LaNbInC (P63mc)

This crystal was derived from ScNbInC (P63mc; itself made from Ti2AlC by substitution) by replacing Sc by La.

Structure relaxed by PBE in a DFT program. Relaxed separately: the machine-learned potential SevenNet-0 and r2SCAN.

Computing times, on virtual CPUs of a shared Intel Xeon (Granite Rapids) server
Method | k-points | One run
PBE | 13×13×3 | 89 s on 1 CPU
r2SCAN | 13×13×3 | 74 s on 1 CPU
SevenNet-0 | n/a | under 1 s on 1 CPU
One run is the wall time to compute the 8-atom cell from scratch, at fixed geometry with those k-points, plus any analysis of its bands, orbitals and charges, which differs between methods.

The density of states is a broadened average over interpolated bands, and can be 20% or more from the value at the Fermi level itself. The formation energy's elemental references include diamond-cubic C.

Property | Method and value
Formation energy (eV/atom) | PBE gives −0.289, SevenNet-0 gives −0.333, r2SCAN gives −0.375
Volume per atom (Å³) | PBE gives 20.10, SevenNet-0 gives 19.73, r2SCAN gives 19.95
Bulk modulus (GPa) | SevenNet-0 gives 79
Density of states at E_F (states/eV per atom) | PBE gives 0.74, r2SCAN gives 0.64

It has no band gap in PBE.

At 0 K, SevenNet-0 finds no imaginary vibration in a supercell of 32 atoms.

The crystal is hexagonal (P63mc). Its primitive cell in POSCAR format:
LaNbInC
1.0
1.6727 -2.8972 0
-3.3454 0 0
0 0 -16.5916
C La Nb In
2 2 2 2
Direct
0 0 0.9777
0 0 0.4777
0.6667 0.3333 0.086
0.3333 0.6667 0.586
0.3333 0.6667 0.9176
0.6667 0.3333 0.4176
0.3333 0.6667 0.2688
0.6667 0.3333 0.7688